Crystal record: Co3Ag (I4/mmm)

The starting structure is that of Co3Cu (I4/mmm), with Cu replaced by Ag.

Structure relaxed by PBE in the program VASP. Also run on that structure: r2SCAN (VASP). Relaxed separately: the machine-learned potential MACE-MPA-0.

Computing times, on virtual CPUs of a shared server
Method | k-points | One run
PBE (VASP) | 15×15×15 | 95 s on 4 CPUs
r2SCAN (VASP) | 15×15×15 | 20 min on 6 CPUs
MACE-MPA-0 | n/a | under 1 s on 1 CPU
One run is the wall time to compute the 4-atom cell from scratch, at fixed geometry with those k-points, plus any analysis of its bands, orbitals and charges, which differs between methods.

The density of states is a broadened average over interpolated bands, and can be 20% or more from the value at the Fermi level itself. The Fermi velocity is from interpolated bands, which at times puts it 10 to 20% too low. Bulk Co3Ag was computed with parallel spins. At its relaxed geometry under PBE, the lower of two antiparallel starts ends about 145 meV per magnetic atom higher, and no other order was tried.

The crystal is tetragonal (I4/mmm). Its primitive cell in JSON:
{"lattice_angstrom": [[-1.8493, 1.8493, 3.6856], [1.8493, -1.8493, 3.6856], [1.8493, 1.8493, -3.6856]], "species": ["Co", "Co", "Co", "Ag"], "fractional": [[0.75, 0.25, 0.5], [0.25, 0.75, 0.5], [0.5, 0.5, 0.0], [0.0, 0.0, 0.0]]}

Property | PBE | MACE-MPA-0 | r2SCAN
Formation energy (eV/atom) | 0.352 | 0.358 | n/a
Spin moment per atom (μB) | 1.30 | n/a | 1.44
Volume per atom (Å³) | 12.60 | 12.72 | n/a
Bulk modulus (GPa) | n/a | 166 | n/a
Density of states at E_F (states/eV per atom) | 1.34 | n/a | 0.72
Mean Fermi velocity (10⁵ m/s) | 2.5 | n/a | 3.9

It has no band gap in PBE, and the states at the Fermi level are mainly Co d.

At 0 K, MACE-MPA-0 finds no imaginary vibration in a supercell of 32 atoms. In PBE it is unstable against its elements.